Crystal record: NbZr3C2N2 (Cmmm)

NbZr3C2N2 was built from HfZr3C2N2 (Cmmm; itself made from ZrN by substitution) by replacing Hf by Nb.

Method
The geometry is from r2SCAN (500 eV cutoff) under symmetry constraints. Values from PBEsol and the machine-learned potential PET-OMAD-S follow a separate relaxation.

Computing times, on virtual CPUs of a shared AMD EPYC server
Method | k-points | One run
r2SCAN | 7×7×11 | 55 s on 1 CPU
PBEsol | 7×7×11 | 37 s on 1 CPU
r2SCAN+SOC | 7×7×11 | 59 s on 2 CPUs
HSE06 | 6×6×9 | 43 s on 4 CPUs
PET-OMAD-S | n/a | under 1 s on 1 CPU
PBEsol+DMFT (w2dynamics) | 10×6×6 | not given
One run is the wall time to compute the 8-atom cell from scratch, at fixed geometry with those k-points, plus any analysis of its bands, orbitals and charges, which differs between methods. DMFT's k-points and times are for primitive cells, which can have fewer atoms, and one run covers its bands and all the iterations of its loop.

The formation energy's elemental references include diamond-cubic C. The resistivity is only the part that phonons cause in a perfect, ordered crystal, by the Boltzmann equation with harmonic phonons and no thermal expansion. In tests, half of 74 compounds measured 1.1 to 2 times r2SCAN's value, or 1.2 to 2.1 times PBEsol's, in part from their defects. A quarter measured more, carbides often several times as much, and a few about a third less than was computed. The mean over directions is the inverse of the mean conductivity, and is near a polycrystal's value.

Properties
Formation energy (eV/atom): r2SCAN gives −1.423, PBEsol gives −1.364, PET-OMAD-S gives −1.395
Volume per atom (Å³): r2SCAN gives 12.10, PBEsol gives 11.82, PET-OMAD-S gives 11.81
Resistivity from phonons at 300 K (mean over directions), in μΩ cm: r2SCAN gives 22.7, PBEsol gives 18.6
Bulk modulus (GPa): PBEsol gives 273, PET-OMAD-S gives 238

It has no band gap in r2SCAN, and the states at the Fermi level are mainly Zr d and Nb d. It has none in HSE06 either. Dynamical mean-field theory (PBEsol+DMFT in w2dynamics; U = 3.1 eV and J = 0.48 eV on Nb d; a static U of 6 eV on N p) describes the paramagnet at 600 K. Such results depend on U and J, and some true Mott insulators stay metals. The paramagnet is a Fermi liquid. It has a mass enhancement of 1.0 and no large unscreened d moment.

Stability
At 0 K, r2SCAN finds no imaginary vibration in a supercell of 128 atoms.

Structure
{"space_group": "Cmmm (No. 65)", "abc_angstrom": [6.482, 9.219, 3.238], "angles": [90, 90, 90], "sites": [["C", "4h", 0.2429, 0, 0.5], ["N", "4i", 0, 0.2485, 0], ["Zr", "2b", 0, 0.5, 0], ["Zr", "4f", 0.25, 0.25, 0.5], ["Nb", "2a", 0, 0, 0]]}